TiWNi4 (C2/m)

The starting structure is that of VNi2 (Immm), with V replaced by equal parts of Ti and W in one ordered arrangement.

Method
Quantum ESPRESSO relaxed the cell in PBEsol, with GBRV 1.5 ultrasoft PBEsol pseudopotentials, cutoffs of 50 Ry for the orbitals and 400 Ry for the density, and Gaussian smearing of 0.1 eV. A copy was also relaxed with the machine-learned potential PET-OMat-S.

Computing times, on virtual CPUs of a shared server
Method | k-points | One run
PBEsol (Quantum ESPRESSO) | 13×13×13 | 7.4 min on 16 CPUs
PET-OMat-S | n/a | under 1 s on 1 CPU
One run is the wall time to compute the 6-atom cell from scratch, at fixed geometry with those k-points, plus any analysis of its bands, orbitals and charges, which differs between methods.

The density of states is a broadened average over interpolated bands, and can be 20% or more from the value at the Fermi level itself. The properties listed below are for a state with no moment on Ni.

Structure
The crystal is monoclinic (C2/m). Its primitive cell in POSCAR format:
TiWNi4
1.0
0 -2.7002 0
-4.2257 1.3501 -0.0824
-1.3225 1.3501 -6.3027
Ti Ni W
1 4 1
Direct
0 0.5 0.5
0.6665 0.9969 0.3361
0.3296 0.4919 0.1672
0.6704 0.5081 0.8328
0.3335 0.0031 0.6639
0 0 0

Properties
Formation energy (eV/atom): PBEsol gives −0.272, PET-OMat-S gives −0.253
Volume per atom (Å³): PBEsol gives 11.94, PET-OMat-S gives 12.35
Bulk modulus (GPa): PET-OMat-S gives 204
Density of states at E_F (states/eV per atom): PBEsol gives 0.61

It has no band gap in PBEsol. The force field EAM has no result, as it relaxes the parent to another structure.

Stability
At 0 K, PET-OMat-S finds no imaginary vibration in a supercell of 24 atoms.